Computed properties of MgCdHg2Se4 (P3m1)

This crystal was built from MgCdHg2Se4 (P3m1; itself made from CdSe by substitution) by rearranging the Mg and Hg atoms into a pattern of space group P3m1.

Method
VASP relaxed the cell in HSE06, with PBE PAW potentials (Mg, Se, Cd, Hg), a 450 eV cutoff, Gaussian smearing of 0.02 eV, 25% exact exchange screened at 0.2 1/Å, and energies, forces and stresses corrected to twice the k-points along each axis by r2SCAN's change. A copy was also relaxed with r2SCAN (VASP).

Computing times, on virtual CPUs of a shared Intel Xeon server
Method | k-points | One run
HSE06 (VASP) | 4×4×1 | 5.9 min on 16 CPUs
r2SCAN (VASP) | 7×7×1 | 3.3 min on 4 CPUs
SCAN+rVV10 (VASP) | 7×7×1 | 6.6 min on 2 CPUs
SCAN (VASP) | 7×7×1 | 24 min on 2 CPUs
M06-SX (VASP) | 4×4×1 | 4.4 min on 16 CPUs
One run is the wall time to compute the 16-atom cell from scratch, at fixed geometry with those k-points, plus any analysis of its bands, orbitals and charges, which differs between methods. Semilocal runs correct the energies, forces and stresses of HSE06 (VASP) for a coarse k-mesh, and a single run's time leaves them out.

Spin-orbit coupling is left out of the properties listed below, though the crystal holds Hg. The HSE06 k-mesh is coarse, which can put its gap about 0.05 eV off.

Structure
The crystal is trigonal (P3m1). Its primitive cell in POSCAR format:
MgCdHg2Se4
1.0
4.3335 0 0
-2.1667 3.7529 0
0 0 28.1637
Hg Se Cd Mg
4 8 2 2
Direct
0 0 0.3744
0 0 0.8745
0 0 0.629
0.6667 0.3333 0.2468
0 0 0.2142
0 0 0.724
0.6667 0.3333 0.0959
0.6667 0.3333 0.596
0 0 0.4696
0 0 0.9695
0.6667 0.3333 0.3419
0.6667 0.3333 0.8418
0.6667 0.3333 0.501
0.6667 0.3333 0.0012
0 0 0.1222
0.6667 0.3333 0.7498

Stability
At 0 K, the machine-learned potential PET-OMat-S finds no imaginary vibration in a supercell of 64 atoms. In HSE06 another ordering, of space group P3m1, lies 2 meV/atom lower.

Properties
Band gap (eV): HSE06 gives 0.72, r2SCAN gives 0.25
Formation energy (eV/atom): HSE06 gives −0.690, r2SCAN gives −0.665
Volume per atom (Å³): HSE06 gives 28.63, r2SCAN gives 28.63

In HSE06 the valence edge is mainly Se p; the conduction edge is mainly Hg s and Se s. WC in the program GPAW disagrees on the band gap, giving 0.00 eV. PBEsol in the program VASP disagrees on the band gap, giving 0.00 eV.